Relaxed structures: LiGaTe2

The amount of Hg in LiGaTe2 was varied, by putting it in place of one Li atom in cells of 52, 28 and 16 atoms. In each cell the atoms and the lattice relaxed.

Hg substituting for Li in LiGaTe2 (R3m), 7.69% Hg, relaxed in PBE:
{"group": "R3", "cell": {"a": 15.979, "c": 21.83}, "sites": [["Ga", "3a", 0, 0, 0.4894], ["Ga", "9b", 0.027, 0.4368, 0.1562], ["Ga", "9b", 0.0507, 0.8711, 0.8226], ["Ga", "9b", 0.1037, 0.7432, 0.1564], ["Ga", "9b", 0.1815, 0.0521, 0.1608], ["Hg", "3a", 0, 0, 0.0223], ["Li", "9b", 0.0206, 0.4357, 0.6746], ["Li", "9b", 0.0527, 0.8732, 0.3436], ["Li", "9b", 0.0967, 0.7407, 0.6736], ["Li", "9b", 0.1794, 0.0531, 0.6763], ["Te", "3a", 0, 0, 0.373], ["Te", "3a", 0, 0, 0.8754], ["Te", "9b", 0.0244, 0.4348, 0.0398], ["Te", "9b", 0.0275, 0.4364, 0.5432], ["Te", "9b", 0.0517, 0.8716, 0.2095], ["Te", "9b", 0.0534, 0.8732, 0.7062], ["Te", "9b", 0.1025, 0.7438, 0.5419], ["Te", "9b", 0.1028, 0.7425, 0.04], ["Te", "9b", 0.1791, 0.0512, 0.5427], ["Te", "9b", 0.1921, 0.0551, 0.0424]]}

Hg substituting for Li in LiGaTe2 (R3m), 14.3% Hg, relaxed in PBE:
{"group": "R3", "cell": {"a": 11.784, "c": 21.811}, "sites": [["Ga", "3a", 0, 0, 0.4899], ["Ga", "9b", 0.0483, 0.807, 0.1603], ["Ga", "9b", 0.1437, 0.4287, 0.49], ["Hg", "3a", 0, 0, 0.0221], ["Li", "9b", 0.0509, 0.8187, 0.6744], ["Li", "9b", 0.1409, 0.4328, 0.0069], ["Te", "3a", 0, 0, 0.3728], ["Te", "3a", 0, 0, 0.8753], ["Te", "9b", 0.0496, 0.8122, 0.5428], ["Te", "9b", 0.0501, 0.7963, 0.0414], ["Te", "9b", 0.1426, 0.4281, 0.8747], ["Te", "9b", 0.1447, 0.4266, 0.373]]}

Hg substituting for Li in LiGaTe2 (R3m), 25% Hg, relaxed in PBE (doubtful):
{"group": "R3m", "cell": {"a": 9.007, "c": 21.833}, "sites": [["Ga", "3a", 0, 0, 0.4898], ["Ga", "9b", 0.0016, 0.5008, 0.4942], ["Hg", "3a", 0, 0, 0.0213], ["Li", "9b", 0.0111, 0.5055, 0.0047], ["Te", "3a", 0, 0, 0.3724], ["Te", "3a", 0, 0, 0.8764], ["Te", "9b", 0.0205, 0.5102, 0.3746], ["Te", "9b", 0.167, 0.3341, 0.2065]]}
